Ga7N3As3P (R3m)

This crystal was built from Ga7N3As3Sb (R3m; itself made from GaAs by substitution) by replacing Sb by P.

We optimised the atoms and lattice with plane-wave PBE in VASP, keeping the symmetry. For comparison we relaxed it with the machine-learned potential MACE-MPA-0.

Computing times, on virtual CPUs of a shared server
Method | k-points | One run
PBE (VASP) | 9×9×9 | 3.1 min on 12 CPUs
MACE-MPA-0 | n/a | under 1 s on 1 CPU
One run is the wall time to compute the 14-atom cell from scratch, at fixed geometry with those k-points, plus any analysis of its bands, orbitals and charges, which differs between methods.

The density of states is a broadened average over interpolated bands, and can be 20% or more from the value at the Fermi level itself. The formation energy's elemental references include orthorhombic P.

The crystal is trigonal (R3m). Its primitive cell in POSCAR format:
Ga7N3As3P
1.0
1.8421 3.1905 0
-1.8421 3.1905 0
0 -2.127 21.4052
N Ga As P
3 7 3 1
Direct
0.9649 0.9649 0.8946
0.5373 0.5373 0.6119
0.3925 0.3925 0.1775
0.9955 0.9955 0.9864
0.2899 0.2899 0.8698
0.5679 0.5679 0.7038
0.8624 0.8624 0.5873
0.1407 0.1407 0.4221
0.4233 0.4233 0.2698
0.7176 0.7176 0.1528
0.2513 0.2513 0.7538
0.8237 0.8237 0.4711
0.6789 0.6789 0.0366
0.1042 0.1042 0.3125

At 0 K, MACE-MPA-0 finds no imaginary vibration in a supercell of 56 atoms.

Property | Method and value
Formation energy (eV/atom) | PBE gives −0.094, MACE-MPA-0 gives −0.158
Volume per atom (Å³) | PBE gives 17.97, MACE-MPA-0 gives 17.95
Bulk modulus (GPa) | MACE-MPA-0 gives 75
Density of states within 0.4 eV of E_F (states/eV per atom) | PBE gives 0.11

It has no band gap in PBE.